Relaxed structures: In3GaSb4

In In3GaSb4, every Ga atom was replaced by B or Al. Each began in the structure of In3GaSb4, and the atoms and the lattice relaxed within its symmetry.

In3BSb4 (P-43m), relaxed in LDA (ABINIT):
{"group": "P-43m", "cell": {"a": 6.132}, "sites": [["B", "1b", 0.5, 0.5, 0.5], ["In", "3d", 0, 0, 0.5], ["Sb", "4e", 0.2806, 0.2806, 0.2806]]}
